Trigonal Mn2Co4GaSn from first principles

Mn2Co4GaSn was modelled from Mn2Co4GaSi (R-3m; itself made from Co2MnGa by substitution) by replacing Si by Sn.

The DFT code relaxed the cell in PBEsol, with the DFT code's soft PAW datasets, plane waves to 420 eV, Gaussian smearing of 0.1 eV. That geometry also served for r2SCAN. A copy was also relaxed with the machine-learned potential MACE-MPA-0.

Computing times, on virtual CPUs of a shared Intel Xeon (Granite Rapids) server
Method | k-points | One run
PBEsol | 10×10×10 | 1.7 min on 4 CPUs
r2SCAN | 10×10×10 | 1.7 min on 6 CPUs
MACE-MPA-0 | n/a | under 1 s on 1 CPU
One run is the wall time to compute the 8-atom cell from scratch, at fixed geometry with those k-points, plus any analysis of its bands, orbitals and charges, which differs between methods.

The density of states is a broadened average over interpolated bands, and can be 20% or more from the value at the Fermi level itself. The formation energy's elemental references include antiferromagnetic fcc Mn. Bulk Mn2Co4GaSn was computed with parallel spins. At its relaxed geometry under PBEsol, one antiparallel start ends about 60 meV per magnetic atom higher, and no other order was tried.

data_Mn2Co4GaSn
_symmetry_space_group_name_H-M 'R-3m'
_symmetry_Int_Tables_number 166
_cell_length_a 4.076
_cell_length_b 4.076
_cell_length_c 20.04
_cell_angle_alpha 90
_cell_angle_beta 90
_cell_angle_gamma 120
loop_
_atom_site_label
_atom_site_fract_x
_atom_site_fract_y
_atom_site_fract_z
Sn1 0 0 0
Mn1 0 0 0.2475
Co1 0 0 0.3787
Co2 0 0 0.1278
Ga1 0 0 0.5

Property | PBEsol | MACE-MPA-0 | r2SCAN
Formation energy (eV/atom) | −0.163 | −0.181 | n/a
Spin moment per atom (μB) | 1.14 | n/a | 1.20
Volume per atom (Å³) | 12.02 | 12.66 | n/a
Bulk modulus (GPa) | n/a | 165 | n/a
Density of states at E_F (states/eV per atom) | 0.44 | n/a | 0.51

It has no band gap in PBEsol, and the states at the Fermi level are mainly Co d and Mn d.

At 0 K, MACE-MPA-0 finds no imaginary vibration in a supercell of 32 atoms.